Relaxed structures from a DFT study of Al on Ta's site in LiTaO3 (R3c)

They can include metastable forms and reference structures, such as a clean host or a free molecule. Learned potentials proposed many of the starting structures, and made any amorphous part.

A periodic cell (AlLi38O114Ta37, charge -2), relaxed in r2SCAN:
190
Lattice="7.706 10.3812 4.6005 12.8434 -1.483 -4.6005 -5.1374 11.8642 -4.6005" pbc="T T T"
Li 7.706 10.383 -8.989
O 8.284 8.962 -7.456
O 6.19 10.592 -7.457
O 8.647 11.591 -7.456
Li 5.244 8.939 -6.832
Li 10.188 8.961 -6.832
Li 7.694 13.242 -6.834
Ta 10.275 5.928 -6.177
Ta 2.568 10.383 -6.177
Al 7.707 10.382 -6.196
Ta 10.279 14.831 -6.177
O 12.204 3.011 -5.229
O 9.273 4.596 -5.23
O 6.78 5.728 -5.234
O 11.928 5.72 -5.232
O 9.631 7.431 -5.199
O 4.493 7.457 -5.228
O 1.561 9.058 -5.23
O 6.682 9.128 -5.223
O 11.848 9.06 -5.226
O 9.305 10.121 -5.222
O -0.924 10.175 -5.229
O 4.189 10.193 -5.197
O 1.915 11.92 -5.232
O 7.134 11.896 -5.222
O 12.202 11.906 -5.234
O 4.141 13.512 -5.233
O 9.302 13.524 -5.197
O 6.782 14.628 -5.228
O 11.936 14.63 -5.231
O 9.635 16.368 -5.232
O 11.844 17.96 -5.227
Li 10.278 2.953 -4.561
Li 2.587 7.43 -4.56
Li 12.823 7.421 -4.56
Li 7.693 7.475 -4.638
Li 5.197 11.847 -4.632
Li 10.23 11.822 -4.635
Li -0.01 11.868 -4.561
Li 7.713 16.291 -4.56
Li 12.856 16.32 -4.561
Ta 5.243 8.916 -3.95
Ta 10.208 8.981 -3.95
Ta 7.669 13.248 -3.951
Ta 7.7 4.458 -3.884
Ta 12.873 4.451 -3.895
Ta -0.013 8.872 -3.895
Ta 2.58 13.348 -3.884
Ta 12.84 13.337 -3.884
Ta 10.259 17.821 -3.895
Ta 10.313 -0.04 -3.831
Ta -2.621 13.335 -3.831
Ta 15.429 17.849 -3.831
O 8.627 -0.207 -2.918
O 5.786 1.532 -2.923
O 10.919 1.546 -2.93
O 3.573 3.122 -2.922
O 8.706 3.132 -2.929
O 13.85 3.118 -2.922
O 6.058 4.245 -2.93
O 11.209 4.249 -2.933
O 3.218 5.965 -2.917
O 8.358 5.973 -2.915
O 13.495 5.981 -2.928
O 1.001 7.57 -2.926
O 6.158 7.561 -2.925
O 11.291 7.602 -2.931
O -1.656 8.695 -2.922
O 3.508 8.668 -2.933
O 8.627 8.692 -2.895
O 13.777 8.704 -2.917
O 0.645 10.416 -2.933
O 5.784 10.43 -2.895
O 16.061 10.433 -2.924
O 10.924 10.451 -2.926
O -1.551 12.019 -2.928
O 3.563 12.022 -2.915
O 8.71 12.025 -2.895
O 13.846 12.023 -2.929
O 0.929 13.141 -2.93
O 6.039 13.134 -2.926
O 16.332 13.144 -2.923
O 11.2 13.151 -2.915
O -1.924 14.88 -2.918
O 3.216 14.879 -2.931
O 8.322 14.876 -2.933
O 13.486 14.872 -2.93
O 1.003 16.471 -2.922
O 6.125 16.478 -2.916
O 11.267 16.481 -2.932
O 16.418 16.473 -2.917
O 3.486 17.592 -2.924
O 8.624 17.595 -2.927
O 13.754 17.581 -2.93
O 10.927 19.334 -2.923
Li 7.712 1.485 -2.271
Li 0.011 5.93 -2.262
Li 5.144 5.932 -2.27
Li 15.408 5.942 -2.262
Li 10.288 5.956 -2.294
Li 2.584 10.357 -2.295
Li 7.707 10.381 -2.283
Li 12.84 10.386 -2.269
Li 0.001 14.823 -2.271
Li 5.135 14.824 -2.27
Li 10.248 14.828 -2.294
Li 15.407 14.833 -2.272
Li 7.7 19.27 -2.262
Ta -0.001 2.956 -1.575
Ta 5.13 2.951 -1.57
Ta 10.287 2.979 -1.595
Ta 7.708 7.414 -1.588
Ta 12.794 7.425 -1.616
Ta 17.992 7.417 -1.575
Ta 2.603 7.454 -1.616
Ta 0.007 11.848 -1.595
Ta 5.138 11.864 -1.588
Ta 10.277 11.865 -1.588
Ta 15.43 11.864 -1.57
Ta 2.562 16.328 -1.57
Ta 7.724 16.265 -1.616
Ta 12.827 16.316 -1.595
Ta 5.132 20.769 -1.575
O 1.922 0.048 -0.61
O 4.134 1.647 -0.622
O 1.64 2.752 -0.604
O 6.789 2.764 -0.627
O 4.498 4.5 -0.623
O 9.629 4.502 -0.626
O 1.576 6.106 -0.63
O 6.708 6.086 -0.618
O 11.838 6.089 -0.622
O 4.227 7.211 -0.618
O 9.355 7.21 -0.62
O 14.477 7.209 -0.631
O 7.062 8.943 -0.613
O 17.349 8.942 -0.604
O 1.926 8.953 -0.623
O 12.194 8.954 -0.618
O 4.138 10.541 -0.618
O 9.278 10.542 -0.612
O 14.407 10.543 -0.621
O 19.551 10.538 -0.609
O 1.655 11.659 -0.626
O 6.784 11.662 -0.613
O 11.928 11.664 -0.619
O 17.059 11.655 -0.623
O 4.488 13.396 -0.619
O 9.631 13.395 -0.62
O 14.765 13.396 -0.627
O 1.57 14.986 -0.626
O 6.702 14.981 -0.617
O 11.841 14.985 -0.625
O 4.218 16.103 -0.623
O 9.36 16.105 -0.623
O 1.93 17.844 -0.624
O 7.071 17.832 -0.631
O 4.135 19.451 -0.603
O 1.651 20.56 -0.61
Li 7.709 4.445 0.038
Li 2.576 4.45 0.029
Li 5.14 8.901 0.034
Li 10.273 8.897 0.034
Li 15.409 8.902 0.029
Li 2.567 13.347 0.037
Li 7.71 13.344 0.034
Li 12.847 13.349 0.037
Li 5.137 17.789 0.029
Ta 5.142 5.934 0.718
Ta 10.272 5.933 0.715
Ta 2.572 10.384 0.715
Ta 7.707 10.381 0.719
Ta 12.84 10.383 0.718
Ta 5.138 14.826 0.718
Ta 10.277 14.827 0.714
O 3.495 5.734 1.672
O 5.79 7.464 1.682
O 10.912 7.466 1.679
O 3.579 9.065 1.68
O 8.705 9.055 1.683
O 13.838 9.058 1.673
O 6.059 10.181 1.682
O 11.192 10.182 1.683
O 8.358 11.91 1.682
O 6.138 13.501 1.684
O 8.63 14.615 1.679
O 5.788 16.354 1.672
Li 7.707 7.409 2.362
Li 5.133 11.865 2.362
Li 10.279 11.867 2.362

A periodic cell (AlLi38O114Ta37), relaxed in r2SCAN:
190
Lattice="7.706 10.3812 4.6005 12.8434 -1.483 -4.6005 -5.1374 11.8642 -4.6005" pbc="T T T"
O 8.325 9.046 -7.599
O 6.133 10.556 -7.49
O 8.64 11.675 -7.501
Li 5.116 8.899 -6.987
Li 10.205 8.884 -6.929
Li 7.699 13.341 -6.864
Al 7.635 10.567 -6.449
Ta 10.283 5.906 -6.192
Ta 2.598 10.385 -6.191
Ta 10.292 14.839 -6.186
O 4.672 7.561 -5.261
O 11.695 9.138 -5.258
O 4.304 10.162 -5.259
O 7.095 11.974 -5.309
O 12.204 3.016 -5.229
O 9.283 4.587 -5.235
O 6.824 5.724 -5.242
O 11.949 5.722 -5.242
O 9.653 7.41 -5.189
O 1.613 9.067 -5.211
O 7.377 9.239 -5.155
O -0.904 10.174 -5.241
O 1.946 11.901 -5.226
O 12.192 11.941 -5.238
O 4.139 13.505 -5.223
O 9.311 13.532 -5.211
O 6.787 14.664 -5.242
O 11.942 14.653 -5.227
O 9.645 16.383 -5.234
O 11.849 17.967 -5.228
O 8.768 9.902 -5.085
Li 5.207 11.856 -4.653
Li 10.276 2.948 -4.573
Li 2.59 7.401 -4.606
Li 7.751 7.367 -4.569
Li 12.822 7.438 -4.595
Li -5.115 11.837 -4.592
Li 0.004 11.864 -4.586
Li 7.722 16.297 -4.562
Li 12.882 16.346 -4.583
Li 10.328 12.01 -4.445
Ta 7.656 13.262 -3.985
Ta 10.299 -0.009 -3.87
Ta 7.709 4.44 -3.879
Ta 12.823 4.443 -3.87
Ta 10.252 8.83 -3.854
Ta -0.005 8.875 -3.909
Ta -2.601 13.364 -3.878
Ta 2.578 13.351 -3.88
Ta 12.865 13.356 -3.899
Ta 10.28 17.791 -3.886
Ta 15.457 17.88 -3.863
Ta 5.078 8.93 -3.827
O 3.227 6.019 -2.953
O 6.161 7.612 -2.955
O 13.739 8.683 -2.952
O 10.859 10.454 -3.012
O 8.32 14.885 -2.955
O 8.635 -0.198 -2.926
O 5.779 1.53 -2.94
O 10.917 1.551 -2.943
O 3.579 3.137 -2.945
O 8.706 3.117 -2.928
O 13.842 3.133 -2.917
O 6.061 4.245 -2.937
O 11.178 4.257 -2.933
O 8.343 5.975 -2.922
O 13.486 5.977 -2.924
O 1.022 7.579 -2.922
O 11.262 7.554 -2.915
O -1.638 8.683 -2.93
O 3.494 8.734 -2.915
O 0.612 10.424 -2.918
O 5.809 10.447 -2.937
O 16.045 10.429 -2.941
O -1.598 12.029 -2.932
O 3.551 12.013 -2.917
O 8.72 12.049 -2.934
O 13.848 12.03 -2.938
O 0.907 13.14 -2.937
O 6.035 13.132 -2.942
O 16.334 13.14 -2.931
O 11.212 13.15 -2.934
O -1.914 14.897 -2.938
O 3.21 14.879 -2.934
O 13.514 14.896 -2.931
O 1.002 16.48 -2.928
O 6.126 16.477 -2.915
O 11.293 16.499 -2.905
O 16.435 16.51 -2.917
O 3.488 17.593 -2.929
O 8.633 17.598 -2.938
O 13.784 17.613 -2.945
O 10.925 19.336 -2.938
O 8.66 8.662 -2.822
Li 7.728 10.38 -2.414
Li 7.704 1.481 -2.271
Li -0.001 5.928 -2.278
Li 5.145 5.936 -2.283
Li 15.418 5.932 -2.274
Li 12.823 10.384 -2.303
Li 0.007 14.843 -2.283
Li 5.133 14.827 -2.282
Li 10.258 14.832 -2.305
Li 15.441 14.841 -2.28
Li 7.715 19.27 -2.268
Li 10.259 5.917 -2.246
Li 2.522 10.407 -2.245
Ta -0.002 2.965 -1.595
Ta 5.132 2.963 -1.583
Ta 10.27 2.967 -1.58
Ta 2.541 7.378 -1.555
Ta 7.702 7.41 -1.559
Ta 12.868 7.405 -1.572
Ta 17.984 7.42 -1.594
Ta -0.03 11.883 -1.618
Ta 5.136 11.881 -1.593
Ta 10.264 11.868 -1.588
Ta 15.421 11.867 -1.583
Ta 2.569 16.346 -1.575
Ta 7.724 16.256 -1.629
Ta 12.898 16.319 -1.612
Ta 5.151 20.776 -1.598
O 11.928 11.638 -0.66
O 1.655 20.557 -0.659
O 1.939 0.065 -0.646
O 4.138 1.649 -0.631
O 1.648 2.769 -0.633
O 6.785 2.75 -0.634
O 4.484 4.499 -0.635
O 9.626 4.504 -0.632
O 1.578 6.064 -0.614
O 6.687 6.068 -0.637
O 11.849 6.091 -0.621
O 4.218 7.218 -0.645
O 9.346 7.2 -0.607
O 14.506 7.227 -0.629
O 1.916 8.936 -0.636
O 7.04 8.929 -0.598
O 12.201 8.941 -0.639
O 17.349 8.949 -0.623
O 4.116 10.549 -0.639
O 9.273 10.546 -0.629
O 14.418 10.533 -0.632
O 19.559 10.544 -0.624
O 1.596 11.64 -0.627
O 6.775 11.665 -0.625
O 17.061 11.652 -0.639
O 4.483 13.4 -0.63
O 9.651 13.405 -0.629
O 14.762 13.392 -0.63
O 1.573 14.993 -0.633
O 6.704 14.979 -0.625
O 11.866 15.048 -0.62
O 4.223 16.108 -0.628
O 9.371 16.099 -0.647
O 7.098 17.839 -0.638
O 1.943 17.857 -0.631
O 4.154 19.454 -0.632
Li 2.575 4.434 0.044
Li 7.704 4.439 0.032
Li 5.12 8.906 0.038
Li 10.276 8.897 0.029
Li 15.432 8.906 0.035
Li 2.556 13.339 0.021
Li 7.714 13.346 0.021
Li 12.838 13.35 0.019
Li 5.155 17.797 0.009
Ta 5.136 5.931 0.71
Ta 10.279 5.933 0.722
Ta 2.562 10.381 0.708
Ta 7.698 10.383 0.705
Ta 12.858 10.378 0.704
Ta 5.136 14.829 0.706
Ta 10.281 14.849 0.707
O 3.485 5.739 1.66
O 5.775 7.468 1.66
O 10.925 7.468 1.668
O 3.562 9.063 1.668
O 8.714 9.071 1.67
O 13.865 9.064 1.683
O 6.052 10.187 1.668
O 11.206 10.178 1.658
O 8.35 11.921 1.662
O 6.14 13.509 1.673
O 8.641 14.637 1.669
O 5.79 16.355 1.665
Li 7.704 7.422 2.338
Li 5.128 11.867 2.333
Li 10.279 11.869 2.324

A periodic cell (AlLi38O114Ta37, charge +2), relaxed in r2SCAN:
190
Lattice="7.706 10.3812 4.6005 12.8434 -1.483 -4.6005 -5.1374 11.8642 -4.6005" pbc="T T T"
O 8.619 11.806 -7.552
O 8.489 8.86 -7.459
O 6.199 10.581 -7.515
Li 5.115 8.959 -7.057
Li 10.42 8.869 -6.922
Li 7.696 13.527 -6.879
Al 7.585 10.94 -6.449
Ta 10.282 5.879 -6.201
Ta 2.584 10.356 -6.205
Ta 10.28 14.834 -6.186
O 7.94 9.059 -6.099
O 8.925 9.946 -5.453
O 11.72 9.111 -5.266
O 4.312 10.129 -5.273
O 12.193 3.01 -5.217
O 9.277 4.578 -5.224
O 6.812 5.721 -5.23
O 11.941 5.712 -5.242
O 9.67 7.397 -5.197
O 4.587 7.527 -5.212
O 1.608 9.059 -5.199
O -0.923 10.171 -5.224
O 1.944 11.89 -5.222
O 12.191 11.937 -5.219
O 7.003 11.99 -5.213
O 4.136 13.499 -5.211
O 9.276 13.526 -5.224
O 11.925 14.627 -5.223
O 6.778 14.668 -5.228
O 9.643 16.379 -5.223
O 11.851 17.956 -5.215
Li 10.272 2.95 -4.564
Li 2.508 7.353 -4.603
Li 12.841 7.423 -4.587
Li 5.162 11.845 -4.584
Li -0.012 11.852 -4.584
Li 7.711 16.308 -4.576
Li 12.762 16.281 -4.597
Li 7.821 7.243 -4.471
Li 10.357 12.062 -4.43
Ta 15.362 17.613 -3.989
Ta 10.288 0.023 -3.885
Ta 7.703 4.418 -3.876
Ta 12.802 4.456 -3.866
Ta 10.284 8.805 -3.865
Ta 0.001 8.879 -3.888
Ta 2.558 13.306 -3.911
Ta 7.663 13.319 -3.912
Ta -2.572 13.384 -3.899
Ta 12.868 13.365 -3.878
Ta 10.27 17.78 -3.879
Ta 4.937 8.91 -3.785
O 6.146 7.64 -3.013
O 8.582 8.688 -2.987
O 5.785 10.422 -2.976
O 10.826 10.448 -3.036
O 1.011 16.475 -2.957
O 8.652 -0.211 -2.91
O 5.768 1.53 -2.938
O 10.924 1.554 -2.929
O 3.576 3.138 -2.941
O 8.699 3.107 -2.914
O 13.848 3.162 -2.913
O 6.056 4.243 -2.924
O 11.167 4.253 -2.917
O 3.205 6.024 -2.947
O 8.333 5.978 -2.942
O 13.466 5.986 -2.913
O 0.996 7.564 -2.91
O 11.249 7.56 -2.895
O -1.648 8.653 -2.939
O 13.728 8.687 -2.93
O 3.383 8.77 -2.858
O 0.598 10.428 -2.913
O 16.04 10.419 -2.922
O 3.552 12.003 -2.926
O 8.713 12.044 -2.94
O 13.846 12.028 -2.926
O -1.592 12.058 -2.924
O 0.911 13.141 -2.926
O 6.041 13.143 -2.905
O 11.212 13.146 -2.926
O 16.328 13.127 -2.926
O -1.912 14.916 -2.946
O 3.224 14.858 -2.933
O 8.328 14.897 -2.947
O 13.502 14.915 -2.932
O 16.405 16.42 -2.931
O 6.118 16.488 -2.915
O 11.308 16.501 -2.91
O 3.472 17.604 -2.914
O 8.632 17.603 -2.922
O 13.814 17.669 -2.872
O 10.924 19.339 -2.94
Li 7.693 1.471 -2.283
Li -0.018 5.917 -2.283
Li 5.137 5.942 -2.288
Li 15.412 5.925 -2.271
Li 7.696 10.385 -2.315
Li 12.81 10.387 -2.297
Li 5.162 14.819 -2.273
Li 10.259 14.837 -2.285
Li -0.01 14.851 -2.284
Li 7.684 19.265 -2.26
Li 10.242 5.911 -2.227
Li 2.478 10.435 -2.188
Li 15.419 14.791 -2.239
Ta 2.599 16.235 -1.653
Ta 0.001 2.976 -1.59
Ta 5.129 2.973 -1.585
Ta 10.258 2.97 -1.56
Ta 7.692 7.434 -1.593
Ta 12.874 7.411 -1.551
Ta 17.988 7.409 -1.573
Ta -0.021 11.899 -1.595
Ta 5.125 11.86 -1.588
Ta 10.257 11.863 -1.583
Ta 15.409 11.852 -1.581
Ta 7.703 16.282 -1.609
Ta 12.874 16.325 -1.572
Ta 5.139 20.792 -1.576
Ta 2.51 7.367 -1.53
O 1.663 2.777 -0.662
O 6.67 6.111 -0.674
O 11.918 11.617 -0.66
O 1.902 0.057 -0.606
O 4.128 1.644 -0.635
O 6.779 2.741 -0.63
O 4.485 4.5 -0.631
O 9.604 4.508 -0.623
O 1.561 6.045 -0.598
O 11.834 6.102 -0.607
O 4.2 7.22 -0.638
O 9.332 7.218 -0.638
O 14.508 7.226 -0.615
O 1.894 8.918 -0.592
O 12.188 8.936 -0.615
O 17.364 8.935 -0.597
O 7.046 8.951 -0.635
O 4.105 10.539 -0.626
O 9.268 10.533 -0.639
O 14.414 10.53 -0.611
O 19.546 10.548 -0.641
O 1.604 11.631 -0.62
O 6.772 11.645 -0.639
O 17.06 11.651 -0.627
O 4.476 13.379 -0.628
O 9.646 13.395 -0.627
O 14.759 13.39 -0.63
O 1.565 14.983 -0.64
O 6.686 14.985 -0.637
O 11.859 15.035 -0.611
O 4.207 16.105 -0.634
O 9.357 16.089 -0.646
O 1.872 17.792 -0.629
O 7.092 17.848 -0.641
O 4.123 19.481 -0.557
O 1.66 20.535 -0.608
Li 7.674 4.458 -0.027
Li 5.127 8.902 0.047
Li 10.263 8.898 0.044
Li 15.439 8.902 0.034
Li 2.555 13.325 0.041
Li 7.701 13.344 0.016
Li 12.827 13.337 0.024
Li 5.186 17.788 0.009
Li 2.568 4.439 0.053
Ta 5.128 5.939 0.708
Ta 10.264 5.941 0.724
Ta 2.558 10.365 0.731
Ta 7.699 10.388 0.714
Ta 12.848 10.375 0.714
Ta 5.128 14.809 0.71
Ta 10.27 14.846 0.718
O 3.494 5.746 1.677
O 5.784 7.467 1.666
O 10.886 7.469 1.694
O 3.566 9.061 1.694
O 8.707 9.07 1.679
O 13.86 9.058 1.699
O 6.059 10.172 1.682
O 11.198 10.177 1.69
O 8.347 11.92 1.656
O 6.142 13.502 1.663
O 8.624 14.641 1.665
O 5.79 16.338 1.663
Li 7.697 7.446 2.248
Li 5.142 11.862 2.327
Li 10.27 11.889 2.311
Li 7.671 10.387 4.547

A periodic cell (AlLi38O114Ta37, charge +1, atomic moments summing to 0.9 μB), relaxed in r2SCAN:
190
Lattice="7.706 10.3812 4.6005 12.8434 -1.483 -4.6005 -5.1374 11.8642 -4.6005" pbc="T T T"
O 8.621 11.743 -7.569
O 8.293 9.082 -7.547
O 6.087 10.551 -7.51
Li 5.071 8.907 -7
Li 10.251 8.864 -7.009
Li 7.693 13.391 -6.876
Al 7.605 10.672 -6.582
Ta 10.28 5.919 -6.185
Ta 2.579 10.381 -6.189
Ta 10.293 14.838 -6.183
O 4.304 10.141 -5.259
O 7.108 11.953 -5.339
O 12.195 3.018 -5.223
O 9.274 4.603 -5.228
O 6.817 5.734 -5.224
O 11.937 5.728 -5.225
O 4.628 7.544 -5.233
O 9.647 7.454 -5.19
O 1.608 9.057 -5.201
O 11.707 9.124 -5.236
O 7.61 9.372 -5.165
O -0.906 10.169 -5.234
O 1.945 11.895 -5.218
O 12.194 11.94 -5.228
O 4.136 13.496 -5.213
O 9.315 13.523 -5.212
O 6.785 14.64 -5.245
O 11.94 14.651 -5.219
O 9.646 16.376 -5.228
O 11.854 17.959 -5.216
O 8.836 9.959 -5.115
Li 5.207 11.837 -4.658
Li 10.27 2.956 -4.571
Li 2.528 7.363 -4.607
Li 12.857 7.413 -4.584
Li 0.012 11.854 -4.587
Li 7.72 16.272 -4.556
Li 12.883 16.343 -4.576
Li 7.787 7.307 -4.448
Li 10.362 12.037 -4.432
Ta 7.667 13.248 -3.983
Ta 10.265 0.011 -3.894
Ta 7.704 4.428 -3.877
Ta 12.813 4.44 -3.854
Ta -0.003 8.866 -3.903
Ta -2.576 13.382 -3.9
Ta 2.575 13.35 -3.871
Ta 12.868 13.364 -3.891
Ta 10.282 17.773 -3.871
Ta 10.333 8.775 -3.797
Ta 4.971 8.908 -3.791
Ta 15.436 17.894 -3.849
O 3.211 6.019 -2.952
O 6.165 7.636 -2.988
O 5.804 10.416 -2.97
O 10.881 10.425 -2.989
O 8.726 12.007 -2.959
O 6.04 13.101 -2.961
O 8.306 14.858 -2.957
O 8.62 -0.202 -2.926
O 5.776 1.527 -2.939
O 10.904 1.548 -2.944
O 3.577 3.133 -2.941
O 8.7 3.113 -2.92
O 13.839 3.134 -2.906
O 6.057 4.244 -2.929
O 11.17 4.25 -2.92
O 8.337 5.976 -2.926
O 13.494 5.965 -2.906
O 11.279 7.485 -2.879
O 1 7.56 -2.911
O -1.646 8.678 -2.933
O 8.668 8.667 -2.861
O 13.734 8.669 -2.939
O 3.409 8.753 -2.877
O 0.594 10.421 -2.911
O 16.036 10.426 -2.938
O -1.621 12.036 -2.911
O 3.541 12.005 -2.911
O 13.844 12.028 -2.933
O 0.9 13.132 -2.931
O 11.21 13.14 -2.932
O 16.326 13.136 -2.935
O -1.905 14.905 -2.943
O 3.203 14.875 -2.922
O 13.513 14.901 -2.919
O 1.006 16.49 -2.926
O 6.117 16.465 -2.911
O 11.295 16.486 -2.895
O 16.42 16.539 -2.897
O 3.484 17.597 -2.92
O 8.63 17.58 -2.934
O 13.775 17.634 -2.916
O 10.913 19.329 -2.929
Li 7.695 1.477 -2.262
Li -0.026 5.919 -2.274
Li 5.139 5.939 -2.284
Li 15.425 5.92 -2.268
Li 7.71 10.369 -2.269
Li 12.838 10.378 -2.284
Li 0.014 14.846 -2.28
Li 5.132 14.811 -2.286
Li 10.249 14.82 -2.302
Li 15.443 14.847 -2.278
Li 7.707 19.253 -2.264
Li 10.245 5.881 -2.21
Li 2.485 10.426 -2.207
Ta -0.007 2.975 -1.591
Ta 5.135 2.969 -1.585
Ta 10.265 2.957 -1.571
Ta 7.704 7.416 -1.562
Ta 17.972 7.417 -1.589
Ta -0.034 11.886 -1.61
Ta 5.13 11.864 -1.601
Ta 10.265 11.861 -1.584
Ta 15.405 11.868 -1.59
Ta 7.713 16.246 -1.628
Ta 12.891 16.311 -1.589
Ta 2.567 16.354 -1.567
Ta 5.153 20.776 -1.593
Ta 2.517 7.362 -1.535
Ta 12.893 7.387 -1.539
O 1.94 0.071 -0.65
O 1.656 2.778 -0.653
O 11.924 11.627 -0.656
O 9.364 16.077 -0.654
O 1.65 20.564 -0.651
O 4.143 1.642 -0.63
O 6.783 2.744 -0.63
O 4.486 4.496 -0.63
O 9.624 4.5 -0.628
O 1.563 6.045 -0.599
O 6.682 6.083 -0.649
O 11.861 6.081 -0.593
O 4.208 7.213 -0.648
O 9.346 7.198 -0.612
O 14.53 7.223 -0.613
O 1.902 8.919 -0.611
O 7.044 8.939 -0.618
O 12.205 8.925 -0.627
O 17.333 8.952 -0.632
O 4.11 10.539 -0.636
O 9.267 10.539 -0.632
O 14.414 10.532 -0.629
O 19.546 10.549 -0.632
O 1.592 11.627 -0.626
O 6.777 11.644 -0.646
O 17.053 11.662 -0.643
O 4.492 13.386 -0.637
O 9.647 13.391 -0.629
O 14.758 13.396 -0.629
O 1.568 15 -0.627
O 6.695 14.974 -0.624
O 11.864 15.036 -0.608
O 4.217 16.11 -0.622
O 7.098 17.83 -0.639
O 1.947 17.869 -0.608
O 4.147 19.478 -0.597
Li 7.698 4.441 0.035
Li 5.12 8.9 0.042
Li 10.276 8.895 0.04
Li 15.431 8.903 0.043
Li 2.556 13.335 0.014
Li 7.702 13.337 0.018
Li 12.832 13.341 0.027
Li 5.148 17.805 0.014
Li 2.574 4.434 0.052
Ta 5.134 5.935 0.711
Ta 10.276 5.926 0.729
Ta 2.555 10.375 0.718
Ta 7.696 10.382 0.716
Ta 12.856 10.375 0.709
Ta 5.13 14.828 0.707
Ta 10.275 14.841 0.713
O 3.486 5.739 1.665
O 5.773 7.473 1.658
O 10.915 7.461 1.679
O 3.56 9.055 1.675
O 8.707 9.066 1.676
O 13.858 9.055 1.694
O 6.049 10.184 1.669
O 11.202 10.172 1.658
O 8.341 11.92 1.661
O 6.137 13.512 1.671
O 8.629 14.638 1.667
O 5.767 16.359 1.678
Li 5.125 11.868 2.32
Li 10.272 11.868 2.314
Li 7.695 7.429 2.35
Li 7.728 10.379 4.503
